Computed properties of Pd3Ag2Sb (Cmmm)

This crystal was built from Pd3Ag2Sn (Cmmm) by replacing Sn by Sb.

Method
Our DFT code relaxed the cell in r2SCAN, with our DFT code's soft PAW datasets, plane waves to 500 eV, Gaussian smearing of 0.1 eV. A copy was also relaxed with PBEsol (our DFT code), the machine-learned potential PET-OMat-S and OFR2 (VASP).

Computing times, on virtual CPUs of a shared AMD EPYC server
Method | k-points | One run
r2SCAN (our DFT code) | 9×9×9 | 91 s on 1 CPU
r2SCAN (VASP) | 9×9×9 | not given
PBEsol (our DFT code) | 9×9×9 | 54 s on 1 CPU
revTPSS (VASP) | 9×9×9 | not given
OFR2 (VASP) | 9×9×9 | not given
HSE06 (our DFT code) | 7×7×7 | 85 s on 6 CPUs
PET-OMat-S | n/a | under 1 s on 1 CPU
One run is the wall time to compute the 6-atom cell from scratch, at fixed geometry with those k-points, plus any analysis of its bands, orbitals and charges, which differs between methods.

OFR2 is an orbital-free form of r2SCAN, made for metals, which takes the density's Laplacian in place of the kinetic energy density. The density of states is a broadened average over interpolated bands, and can be 20% or more from the value at the Fermi level itself.

Structure
The crystal is orthorhombic (Cmmm). Its primitive cell in POSCAR format:
Pd3Ag2Sb
1.0
2.1761 -6.4521 0
2.1761 6.4521 0
0 0 3.59
Pd Ag Sb
3 2 1
Direct
0 0 0
0.6555 0.3445 0
0.3445 0.6555 0
0.8226 0.1774 0.5
0.1774 0.8226 0.5
0.5 0.5 0.5

Properties
Property | Method and value
Formation energy (eV/atom) | r2SCAN gives −0.232, PBEsol gives −0.235, PET-OMat-S gives −0.235, OFR2 gives −0.211
Volume per atom (Å³) | r2SCAN gives 16.80, PBEsol gives 16.23, PET-OMat-S gives 17.14, OFR2 gives 16.38
Bulk modulus (GPa) | PBEsol gives 148, PET-OMat-S gives 116
Density of states at E_F (states/eV per atom) | r2SCAN gives 0.41, PBEsol gives 0.41, OFR2 gives 0.44
Shear modulus (GPa) | PBEsol gives 39, PET-OMat-S gives 32
Debye temperature from elasticity (K) | PBEsol gives 247, PET-OMat-S gives 228
Highest phonon at Γ (cm⁻¹) | PBEsol gives 188, PET-OMat-S gives 169

It has no band gap in r2SCAN. It has none in HSE06 either.

Stability
At 0 K, PBEsol finds no imaginary vibration at the zone centre.